Relaxed structures: Ge2N2O

Films of Ge2N2O with (010) faces were cut to different thicknesses. Each has the bulk's composition, and bare surfaces. The in-plane lattice was held at the bulk's, and all atoms relaxed.

Ge2N2O (Cmc21), relaxed in PBEsol (GPAW):
{"group": "Cmc2_1", "cell": {"a": 9.375, "b": 5.795, "c": 5.143}, "sites": [["Ge", "8b", 0.174, 0.1557, 0.1172], ["N", "8b", 0.2045, 0.1303, 0.7652], ["O", "4a", 0, 0.2503, 0.2072]]}

The (010) surface of Ge2N2O (Cmc21), 5.8 Å film, relaxed in PBEsol (GPAW):
20
Lattice="9.3744 0 0 0 5.1422 0 0 0 17.2838" pbc="T T F"
N 1.794 1.252 6.472
N 7.58 1.252 6.472
O 0 3.888 6.513
Ge 1.549 4.711 6.859
Ge 7.825 4.711 6.859
O 4.687 1.514 7.235
Ge 3.004 1.9 7.678
Ge 6.37 1.9 7.678
N 2.694 3.721 7.878
N 6.68 3.721 7.878
N 2.694 1.15 9.406
N 6.681 1.15 9.406
Ge 3.004 4.471 9.606
Ge 6.37 4.471 9.606
O 4.687 4.087 10.05
Ge 1.549 2.14 10.425
Ge 7.825 2.14 10.425
O 0 1.317 10.772
N 1.794 3.823 10.811
N 7.58 3.823 10.811

The (010) surface of Ge2N2O (Cmc21), 8.7 Å film, relaxed in PBEsol (GPAW):
30
Lattice="9.3744 0 0 0 5.1422 0 0 0 20.181" pbc="T T F"
O 0 3.904 6.444
N 1.805 1.261 6.459
N 7.57 1.261 6.459
Ge 1.528 4.732 6.855
Ge 7.847 4.732 6.855
O 4.687 1.623 7.156
Ge 3.003 1.907 7.679
Ge 6.371 1.907 7.679
N 2.63 3.719 7.903
N 6.744 3.719 7.903
N 2.809 1.185 9.409
N 6.565 1.185 9.409
Ge 3.041 4.507 9.548
Ge 6.333 4.507 9.548
O 4.687 3.987 10.015
O 0 1.417 10.165
Ge 1.646 1.936 10.633
Ge 7.729 1.936 10.633
N 1.878 3.756 10.772
N 7.496 3.756 10.772
N 2.056 1.148 12.278
N 7.318 1.148 12.278
Ge 1.684 4.478 12.503
Ge 7.69 4.478 12.503
O 0 4.195 13.026
Ge 3.159 2.161 13.326
Ge 6.215 2.161 13.326
O 4.687 1.333 13.737
N 2.883 3.832 13.722
N 6.492 3.832 13.722

The (010) surface of Ge2N2O (Cmc21), 11.6 Å film, relaxed in PBEsol (GPAW):
40
Lattice="9.3744 0 0 0 5.1422 0 0 0 23.0782" pbc="T T F"
O 0 3.917 6.417
N 1.811 1.268 6.452
N 7.563 1.268 6.452
Ge 1.524 4.741 6.847
Ge 7.851 4.741 6.847
O 4.687 1.649 7.149
Ge 3.002 1.916 7.677
Ge 6.372 1.916 7.677
N 2.608 3.722 7.908
N 6.767 3.722 7.908
N 2.814 1.193 9.408
N 6.56 1.193 9.408
Ge 3.05 4.518 9.537
Ge 6.325 4.518 9.537
O 4.687 3.976 9.975
O 0 1.49 10.071
Ge 1.644 1.938 10.627
Ge 7.731 1.938 10.627
N 1.917 3.754 10.785
N 7.458 3.754 10.785
N 1.917 1.183 12.293
N 7.458 1.183 12.293
Ge 1.644 4.509 12.451
Ge 7.731 4.509 12.451
O 0 4.061 13.007
O 4.687 1.406 13.103
Ge 3.049 1.947 13.541
Ge 6.325 1.947 13.541
N 2.814 3.764 13.671
N 6.56 3.764 13.671
N 2.607 1.151 15.17
N 6.767 1.151 15.17
Ge 3.002 4.487 15.401
Ge 6.372 4.487 15.401
O 4.687 4.223 15.93
Ge 1.524 2.17 16.232
Ge 7.851 2.17 16.232
N 1.811 3.84 16.627
N 7.563 3.84 16.627
O 0 1.347 16.662
